Relaxed structures: Li2NbBiO6

In Li2NbBiO6, one Bi atom in 4 was replaced by Sn, Hf or W. All runs used one cell of 40 atoms, in which the atoms and the lattice relaxed.

Sn substituting for Bi in Li2NbBiO6 (R3), 1 in 4, spin-polarized, relaxed in PBEsol (VASP):
{"group": "R3", "cell": {"a": 10.636, "c": 14.289}, "sites": [["Bi", "9b", 0.0019, 0.5001, 0.1427], ["Li", "3a", 0, 0, 0.3578], ["Li", "3a", 0, 0, 0.644], ["Li", "9b", 0.0014, 0.4989, 0.646], ["Li", "9b", 0.1682, 0.8275, 0.6953], ["Nb", "3a", 0, 0, 0.8566], ["Nb", "9b", 0.0078, 0.5043, 0.8557], ["O", "9b", 0.0013, 0.3572, 0.7524], ["O", "9b", 0.0025, 0.1877, 0.576], ["O", "9b", 0.0049, 0.6879, 0.5783], ["O", "9b", 0.0141, 0.159, 0.2471], ["O", "9b", 0.0263, 0.8418, 0.088], ["O", "9b", 0.1445, 0.1419, 0.7527], ["O", "9b", 0.1653, 0.6902, 0.0849], ["O", "9b", 0.1723, 0.0227, 0.912], ["Sn", "3a", 0, 0, 0.1486]]}

Hf substituting for Bi in Li2NbBiO6 (R3), 1 in 4, spin-polarized, relaxed in PBEsol (VASP):
{"group": "R3", "cell": {"a": 10.66, "c": 14.236}, "sites": [["Bi", "9b", 0.003, 0.4983, 0.1428], ["Hf", "3a", 0, 0, 0.1491], ["Li", "3a", 0, 0, 0.36], ["Li", "3a", 0, 0, 0.6412], ["Li", "9b", 0.0012, 0.4968, 0.6463], ["Li", "9b", 0.1658, 0.8284, 0.6949], ["Nb", "3a", 0, 0, 0.8556], ["Nb", "9b", 0.0104, 0.5083, 0.8545], ["O", "9b", 0.0011, 0.1873, 0.5754], ["O", "9b", 0.0033, 0.3585, 0.7524], ["O", "9b", 0.0068, 0.6884, 0.578], ["O", "9b", 0.0182, 0.1592, 0.2483], ["O", "9b", 0.028, 0.8443, 0.0901], ["O", "9b", 0.1459, 0.1408, 0.752], ["O", "9b", 0.1668, 0.6875, 0.0848], ["O", "9b", 0.1712, 0.0213, 0.9118]]}

W substituting for Bi in Li2NbBiO6 (R3), 1 in 4, relaxed in PBEsol (VASP):
{"group": "R3", "cell": {"a": 10.648, "c": 14.289}, "sites": [["Bi", "9b", 0.1624, 0.8271, 0.4732], ["Li", "3a", 0, 0, 0.3621], ["Li", "3a", 0, 0, 0.6503], ["Li", "9b", 0.0021, 0.4894, 0.3555], ["Li", "9b", 0.1707, 0.8265, 0.9756], ["Nb", "3a", 0, 0, 0.8576], ["Nb", "9b", 0.002, 0.4939, 0.8556], ["O", "9b", 0.0039, 0.1925, 0.5821], ["O", "9b", 0.0084, 0.8619, 0.7538], ["O", "9b", 0.0135, 0.1521, 0.2441], ["O", "9b", 0.0173, 0.8555, 0.092], ["O", "9b", 0.0193, 0.6709, 0.2432], ["O", "9b", 0.0261, 0.335, 0.0853], ["O", "9b", 0.1669, 0.6979, 0.0857], ["O", "9b", 0.1741, 0.0284, 0.9139], ["W", "3a", 0, 0, 0.1496]]}
